Relaxed structures: InHBr

In InHBr, every In atom was replaced by Al, Ga or Tl. Each began in the structure of InHBr, and the atoms and the lattice relaxed within its symmetry.

InHBr (C2/m), relaxed in WC (SIESTA):
{"group": "C2/m", "cell": {"a": 18.277, "b": 4.431, "c": 4.6, "beta": 104.36}, "sites": [["Br", "4i", 0.1782, 0.5, 0.6793], ["H", "4i", 0.0226, 0, 0.5209], ["In", "4i", 0.1517, 0, 0.153]]}

GaHBr (C2/m), relaxed in PBEsol (our DFT code):
{"group": "C2/m", "cell": {"a": 17.263, "b": 4.276, "c": 4.329, "beta": 104.46}, "sites": [["Br", "4i", 0.1751, 0.5, 0.6753], ["Ga", "4i", 0.1584, 0, 0.1584], ["H", "4i", 0.0228, 0, 0.5193]]}

GaHBr (C2/m), relaxed in r2SCAN (our DFT code):
{"group": "C2/m", "cell": {"a": 18.19, "b": 4.365, "c": 4.481, "beta": 104.15}, "sites": [["Br", "4i", 0.1817, 0.5, 0.6796], ["Ga", "4i", 0.1625, 0, 0.1715], ["H", "4i", 0.0188, 0, 0.5559]]}

GaHBr (C2/m), relaxed in WC (SIESTA):
{"group": "C2/m", "cell": {"a": 17.574, "b": 4.301, "c": 4.34, "beta": 104.1}, "sites": [["Br", "4i", 0.1755, 0.5, 0.6766], ["Ga", "4i", 0.1587, 0, 0.1599], ["H", "4i", 0.0234, 0, 0.523]]}

TlHBr (Immm), relaxed in PBEsol (our DFT code) (doubtful):
{"group": "Immm", "cell": {"a": 4.529, "b": 4.629, "c": 17.64}, "sites": [["Br", "4i", 0, 0, 0.3279], ["H", "4j", 0, 0.5, 0.0216], ["Tl", "4i", 0, 0, 0.1547]]}

AlHBr (C2/m), held on the lattice of InHBr, relaxed in PBEsol (our DFT code):
{"group": "C2/m", "cell": {"a": 17.654, "b": 4.372, "c": 4.635, "beta": 105.18}, "sites": [["Al", "4i", 0.163, 0, 0.162], ["Br", "4i", 0.1809, 0.5, 0.682], ["H", "4i", 0.0224, 0, 0.5169]]}

AlHBr (C2/m), held on the lattice of InHBr, relaxed in r2SCAN (our DFT code) (doubtful: it relaxed to a cell whose proportions differ from the given one's by over 8%):
{"group": "C2/m", "cell": {"a": 19.386, "b": 4.466, "c": 4.701, "beta": 103.91}, "sites": [["Al", "4i", 0.1677, 0, 0.2172], ["Br", "4i", 0.1915, 0.5, 0.6742], ["H", "4i", 0.0178, 0, 0.5522]]}

AlHBr (C2/m), held on the lattice of InHBr, relaxed in WC (SIESTA):
{"group": "C2/m", "cell": {"a": 18.719, "b": 4.448, "c": 4.579, "beta": 103.04}, "sites": [["Al", "4i", 0.1678, 0, 0.174], ["Br", "4i", 0.1834, 0.5, 0.6883], ["H", "4i", 0.0218, 0, 0.5257]]}
